Relaxed structures: SrPt5

Biaxial strain was applied to SrPt5 in the (10-10) plane. Positive strain is tensile. The atoms and the rest of the lattice relaxed, so that the only stress is the imposed one.

SrPt5 (P6/mmm), relaxed in HSEsol (our DFT code):
{"group": "P6/mmm", "cell": {"a": 5.38, "c": 4.33}, "sites": [["Pt", "2c", "1/3", "2/3", 0], ["Pt", "3g", 0, 0.5, 0.5], ["Sr", "1a", 0, 0, 0]]}

SrPt5 (P6/mmm), relaxed in WC (SIESTA):
{"group": "P6/mmm", "cell": {"a": 5.421, "c": 4.35}, "sites": [["Pt", "2c", "1/3", "2/3", 0], ["Pt", "3g", 0, 0.5, 0.5], ["Sr", "1a", 0, 0, 0]]}

SrPt5 (P6/mmm), -2.4% biaxial strain in the (10-10) plane, relaxed in r2SCAN (our DFT code):
{"group": "Cmmm", "cell": {"a": 5.318, "b": 9.695, "c": 4.254}, "sites": [["Pt", "2c", 0, 0.5, 0.5], ["Pt", "4f", 0.25, 0.25, 0.5], ["Pt", "4i", 0, 0.3344, 0], ["Sr", "2a", 0, 0, 0]]}

SrPt5 (P6/mmm), -2.4% biaxial strain in the (10-10) plane, relaxed in PBEsol (our DFT code):
{"group": "Cmmm", "cell": {"a": 5.275, "b": 9.605, "c": 4.24}, "sites": [["Pt", "2c", 0, 0.5, 0.5], ["Pt", "4f", 0.25, 0.25, 0.5], ["Pt", "4i", 0, 0.3344, 0], ["Sr", "2a", 0, 0, 0]]}

SrPt5 (P6/mmm), -2.4% biaxial strain in the (10-10) plane, relaxed in HSE06 (our DFT code):
{"group": "Cmmm", "cell": {"a": 5.299, "b": 9.65, "c": 4.257}, "sites": [["Pt", "2c", 0, 0.5, 0.5], ["Pt", "4f", 0.25, 0.25, 0.5], ["Pt", "4i", 0, 0.3345, 0], ["Sr", "2a", 0, 0, 0]]}

SrPt5 (P6/mmm), -2.4% biaxial strain in the (10-10) plane, relaxed in WC (SIESTA):
{"group": "Cmmm", "cell": {"a": 5.291, "b": 9.633, "c": 4.246}, "sites": [["Pt", "2c", 0, 0.5, 0.5], ["Pt", "4f", 0.25, 0.25, 0.5], ["Pt", "4i", 0, 0.3342, 0], ["Sr", "2a", 0, 0, 0]]}

SrPt5 (P6/mmm), -1.2% biaxial strain in the (10-10) plane, relaxed in r2SCAN (our DFT code):
{"group": "Cmmm", "cell": {"a": 5.384, "b": 9.559, "c": 4.306}, "sites": [["Pt", "2c", 0, 0.5, 0.5], ["Pt", "4f", 0.25, 0.25, 0.5], ["Pt", "4i", 0, 0.3336, 0], ["Sr", "2a", 0, 0, 0]]}

SrPt5 (P6/mmm), -1.2% biaxial strain in the (10-10) plane, relaxed in PBEsol (our DFT code):
{"group": "Cmmm", "cell": {"a": 5.34, "b": 9.476, "c": 4.292}, "sites": [["Pt", "2c", 0, 0.5, 0.5], ["Pt", "4f", 0.25, 0.25, 0.5], ["Pt", "4i", 0, 0.3336, 0], ["Sr", "2a", 0, 0, 0]]}

SrPt5 (P6/mmm), -1.2% biaxial strain in the (10-10) plane, relaxed in HSE06 (our DFT code):
{"group": "Cmmm", "cell": {"a": 5.365, "b": 9.519, "c": 4.309}, "sites": [["Pt", "2c", 0, 0.5, 0.5], ["Pt", "4f", 0.25, 0.25, 0.5], ["Pt", "4i", 0, 0.3337, 0], ["Sr", "2a", 0, 0, 0]]}

SrPt5 (P6/mmm), -1.2% biaxial strain in the (10-10) plane, relaxed in WC (SIESTA):
{"group": "Cmmm", "cell": {"a": 5.356, "b": 9.504, "c": 4.298}, "sites": [["Pt", "2c", 0, 0.5, 0.5], ["Pt", "4f", 0.25, 0.25, 0.5], ["Pt", "4i", 0, 0.3338, 0], ["Sr", "2a", 0, 0, 0]]}

SrPt5 (P6/mmm), +1.2% biaxial strain in the (10-10) plane, relaxed in r2SCAN (our DFT code):
{"group": "Cmmm", "cell": {"a": 5.515, "b": 9.332, "c": 4.411}, "sites": [["Pt", "2c", 0, 0.5, 0.5], ["Pt", "4f", 0.25, 0.25, 0.5], ["Pt", "4i", 0, 0.3335, 0], ["Sr", "2a", 0, 0, 0]]}

SrPt5 (P6/mmm), +1.2% biaxial strain in the (10-10) plane, relaxed in PBEsol (our DFT code):
{"group": "Cmmm", "cell": {"a": 5.469, "b": 9.259, "c": 4.396}, "sites": [["Pt", "2c", 0, 0.5, 0.5], ["Pt", "4f", 0.25, 0.25, 0.5], ["Pt", "4i", 0, 0.3335, 0], ["Sr", "2a", 0, 0, 0]]}

SrPt5 (P6/mmm), +1.2% biaxial strain in the (10-10) plane, relaxed in HSE06 (our DFT code):
{"group": "Cmmm", "cell": {"a": 5.495, "b": 9.299, "c": 4.414}, "sites": [["Pt", "2c", 0, 0.5, 0.5], ["Pt", "4f", 0.25, 0.25, 0.5], ["Pt", "4i", 0, 0.3336, 0], ["Sr", "2a", 0, 0, 0]]}

SrPt5 (P6/mmm), +1.2% biaxial strain in the (10-10) plane, relaxed in WC (SIESTA):
{"group": "Cmmm", "cell": {"a": 5.486, "b": 9.282, "c": 4.402}, "sites": [["Pt", "2c", 0, 0.5, 0.5], ["Pt", "4f", 0.25, 0.25, 0.5], ["Pt", "4i", 0, 0.3335, 0], ["Sr", "2a", 0, 0, 0]]}

SrPt5 (P6/mmm), +2.4% biaxial strain in the (10-10) plane, relaxed in r2SCAN (our DFT code):
{"group": "Cmmm", "cell": {"a": 5.58, "b": 9.238, "c": 4.463}, "sites": [["Pt", "2c", 0, 0.5, 0.5], ["Pt", "4f", 0.25, 0.25, 0.5], ["Pt", "4i", 0, 0.334, 0], ["Sr", "2a", 0, 0, 0]]}

SrPt5 (P6/mmm), +2.4% biaxial strain in the (10-10) plane, relaxed in PBEsol (our DFT code):
{"group": "Cmmm", "cell": {"a": 5.534, "b": 9.168, "c": 4.448}, "sites": [["Pt", "2c", 0, 0.5, 0.5], ["Pt", "4f", 0.25, 0.25, 0.5], ["Pt", "4i", 0, 0.3339, 0], ["Sr", "2a", 0, 0, 0]]}

SrPt5 (P6/mmm), +2.4% biaxial strain in the (10-10) plane, relaxed in HSEsol (our DFT code):
{"group": "Cmmm", "cell": {"a": 5.508, "b": 9.122, "c": 4.434}, "sites": [["Pt", "2c", 0, 0.5, 0.5], ["Pt", "4f", 0.25, 0.25, 0.5], ["Pt", "4i", 0, 0.3339, 0], ["Sr", "2a", 0, 0, 0]]}

SrPt5 (P6/mmm), +2.4% biaxial strain in the (10-10) plane, relaxed in HSE06 (our DFT code):
{"group": "Cmmm", "cell": {"a": 5.56, "b": 9.207, "c": 4.467}, "sites": [["Pt", "2c", 0, 0.5, 0.5], ["Pt", "4f", 0.25, 0.25, 0.5], ["Pt", "4i", 0, 0.334, 0], ["Sr", "2a", 0, 0, 0]]}

SrPt5 (P6/mmm), +2.4% biaxial strain in the (10-10) plane, relaxed in WC (SIESTA):
{"group": "Cmmm", "cell": {"a": 5.551, "b": 9.194, "c": 4.455}, "sites": [["Pt", "2c", 0, 0.5, 0.5], ["Pt", "4f", 0.25, 0.25, 0.5], ["Pt", "4i", 0, 0.334, 0], ["Sr", "2a", 0, 0, 0]]}

SrPt5 (P6/mmm), +2.4% biaxial strain in the (10-10) plane, other dimensions held, relaxed in r2SCAN (our DFT code):
{"group": "Cmmm", "cell": {"a": 5.58, "b": 9.438, "c": 4.463}, "sites": [["Pt", "2c", 0, 0.5, 0.5], ["Pt", "4f", 0.25, 0.25, 0.5], ["Pt", "4i", 0, 0.3337, 0], ["Sr", "2a", 0, 0, 0]]}

SrPt5 (P6/mmm), +2.4% biaxial strain in the (10-10) plane, other dimensions held, relaxed in PBEsol (our DFT code):
{"group": "Cmmm", "cell": {"a": 5.534, "b": 9.361, "c": 4.448}, "sites": [["Pt", "2c", 0, 0.5, 0.5], ["Pt", "4f", 0.25, 0.25, 0.5], ["Pt", "4i", 0, 0.3337, 0], ["Sr", "2a", 0, 0, 0]]}

SrPt5 (P6/mmm), +2.4% biaxial strain in the (10-10) plane, other dimensions held, relaxed in HSE06 (our DFT code):
{"group": "Cmmm", "cell": {"a": 5.56, "b": 9.405, "c": 4.467}, "sites": [["Pt", "2c", 0, 0.5, 0.5], ["Pt", "4f", 0.25, 0.25, 0.5], ["Pt", "4i", 0, 0.3338, 0], ["Sr", "2a", 0, 0, 0]]}

SrPt5 (P6/mmm), +2.4% biaxial strain in the (10-10) plane, other dimensions held, relaxed in WC (SIESTA):
{"group": "Cmmm", "cell": {"a": 5.551, "b": 9.39, "c": 4.455}, "sites": [["Pt", "2c", 0, 0.5, 0.5], ["Pt", "4f", 0.25, 0.25, 0.5], ["Pt", "4i", 0, 0.3336, 0], ["Sr", "2a", 0, 0, 0]]}
